Relaxed structures: Mg4Au3As

Films of Mg4Au3As with (10-10) faces were cut to different thicknesses. Each has the bulk's composition, and bare surfaces. Indices refer to the conventional cell of the ordered crystal (R-3m). The in-plane lattice was held at the bulk's, and all atoms relaxed.

The (10-10) surface of Mg4Au3As (R-3m), 4.0 Å film, relaxed in PBEsol:
24
Lattice="22.9582 0 0 0 4.6302 0 0 0 15.6722" pbc="T T F"
As 4.55 2.315 5.962
Au 22.245 2.315 5.993
Mg 7.157 2.315 6.14
Mg 12.084 2.315 6.383
Mg 1.955 2.315 6.531
Au 15 2.315 7
Au 9.526 2.315 7.198
Mg 17.731 2.315 7.188
Au 13.296 0 7.271
Mg 4.603 0 7.426
Mg 22.274 0 7.448
Au 7.653 0 7.836
As 19.132 0 7.836
Mg 10.702 0 8.246
Mg 15.99 0 8.224
Au 2.009 0 8.402
Au 5.78 2.315 8.474
Mg 20.533 2.315 8.485
Au 0.306 2.315 8.672
Mg 13.351 2.315 9.141
Mg 3.222 2.315 9.29
Mg 8.148 2.315 9.532
As 10.755 2.315 9.71
Au 16.019 2.315 9.68

The (10-10) surface of Mg4Au3As (R-3m), 5.3 Å film, relaxed in PBEsol:
32
Lattice="22.9582 0 0 0 4.6302 0 0 0 17.0084" pbc="T T F"
As 3.798 2.315 6.542
Mg 0.902 2.315 6.639
Mg 18.061 2.315 6.653
Mg 12.343 2.315 6.751
Au 21.016 2.315 6.819
Mg 6.525 2.315 6.94
Au 9.492 2.315 6.898
Au 15.232 2.315 6.87
As 19.407 0 7.066
Au 2.073 0 7.198
Au 7.746 0 7.648
Mg 10.637 0 7.648
Au 13.538 0 7.632
Mg 16.427 0 7.648
Mg 22.199 0 7.613
Mg 4.776 0 7.889
Mg 2.877 2.315 9.119
Mg 8.412 2.315 9.395
Mg 14.184 2.315 9.361
Au 17.073 2.315 9.376
Mg 19.974 2.315 9.36
Au 22.865 2.315 9.36
Au 5.579 2.315 9.81
As 11.204 2.315 9.943
Mg 1.128 0 10.068
Au 15.379 0 10.139
Au 21.119 0 10.111
Au 9.595 0 10.189
Mg 18.268 0 10.257
Mg 6.751 0 10.369
Mg 12.55 0 10.355
As 3.855 0 10.466

The (10-10) surface of Mg4Au3As (R-3m), 6.7 Å film, relaxed in PBEsol:
40
Lattice="22.9582 0 0 0 4.6302 0 0 0 18.3445" pbc="T T F"
Mg 12.318 2.315 6.339
Mg 6.824 2.315 6.597
Au 15.286 2.315 6.562
Mg 18.064 2.315 6.589
Mg 1.276 2.315 6.694
As 4.066 2.315 6.698
Au 21.224 2.315 6.681
Au 9.517 2.315 6.783
Au 13.572 0 6.974
As 19.377 0 7.409
Mg 10.704 0 7.61
Mg 22.167 0 7.587
Mg 16.243 0 7.737
Mg 4.823 0 7.887
Au 7.752 0 7.921
Au 1.819 0 8.2
Mg 14.157 2.315 8.961
Mg 19.938 2.315 9.107
Au 0 2.315 9.172
Mg 3.02 2.315 9.238
Au 6.008 2.315 9.185
As 11.479 2.315 9.172
Au 16.95 2.315 9.159
Mg 8.801 2.315 9.383
Au 21.139 0 10.145
Au 15.207 0 10.424
Mg 18.135 0 10.458
Mg 6.715 0 10.608
Mg 12.254 0 10.734
Mg 0.791 0 10.758
As 3.581 0 10.936
Au 9.387 0 11.37
Au 13.441 2.315 11.561
As 18.893 2.315 11.646
Au 1.734 2.315 11.664
Mg 16.134 2.315 11.748
Mg 21.683 2.315 11.65
Mg 4.894 2.315 11.755
Au 7.672 2.315 11.783
Mg 10.64 2.315 12.005
